Relaxed structures: CoPdSbAs

Superlattices of CoPdSbAs and CoPdBiAs were built with (001) interfaces. Each has n planes of Sb and then n of Bi, and n was varied. Indices refer to the conventional cell of the ordered crystal (Pmm2). Each stands free: its atoms and lattice relaxed, so the two kinds of layer share one in-plane lattice. The two pure crystals are given unstrained, in the same structure.

Co2Pd2BiSbAs2 (Pmm2), 1 + 1 superlattice, unstable to distortion according to a learned potential, relaxed in PBEsol (VASP):
{"group": "Pmm2", "cell": {"a": 3.783, "b": 5.401, "c": 6.709}, "sites": [["As", "1b", 0, 0.5, 0.3054], ["As", "1d", 0.5, 0.5, 0.8545], ["Bi", "1c", 0.5, 0, 0.1497], ["Co", "2g", 0, 0.2763, 0.9939], ["Pd", "2h", 0.5, 0.2579, 0.5057], ["Sb", "1a", 0, 0, 0.6913]]}

Co2Pd2BiSbAs2 (Pmm2), 2 + 2 superlattice, unstable to distortion according to a learned potential, relaxed in r2SCAN (VASP):
{"group": "Pmm2", "cell": {"a": 3.795, "b": 5.424, "c": 13.642}, "sites": [["As", "1b", 0, 0.5, 0.1476], ["As", "1b", 0, 0.5, 0.6564], ["As", "1d", 0.5, 0.5, 0.4345], ["As", "1d", 0.5, 0.5, 0.924], ["Bi", "1a", 0, 0, 0.3493], ["Bi", "1c", 0.5, 0, 0.0717], ["Co", "2g", 0, 0.2713, 0.5107], ["Co", "2g", 0, 0.2769, 0.993], ["Pd", "2h", 0.5, 0.2552, 0.7485], ["Pd", "2h", 0.5, 0.2601, 0.2455], ["Sb", "1a", 0, 0, 0.844], ["Sb", "1c", 0.5, 0, 0.5772]]}

Co2Pd2BiSbAs2 (Pmm2), 2 + 2 superlattice, unstable to distortion according to a learned potential, relaxed in PBEsol (VASP):
{"group": "Pmm2", "cell": {"a": 3.772, "b": 5.364, "c": 13.585}, "sites": [["As", "1b", 0, 0.5, 0.1481], ["As", "1b", 0, 0.5, 0.6568], ["As", "1d", 0.5, 0.5, 0.4329], ["As", "1d", 0.5, 0.5, 0.9232], ["Bi", "1a", 0, 0, 0.3499], ["Bi", "1c", 0.5, 0, 0.0723], ["Co", "2g", 0, 0.2706, 0.5106], ["Co", "2g", 0, 0.2758, 0.9927], ["Pd", "2h", 0.5, 0.2554, 0.7485], ["Pd", "2h", 0.5, 0.2602, 0.2461], ["Sb", "1a", 0, 0, 0.844], ["Sb", "1c", 0.5, 0, 0.5771]]}
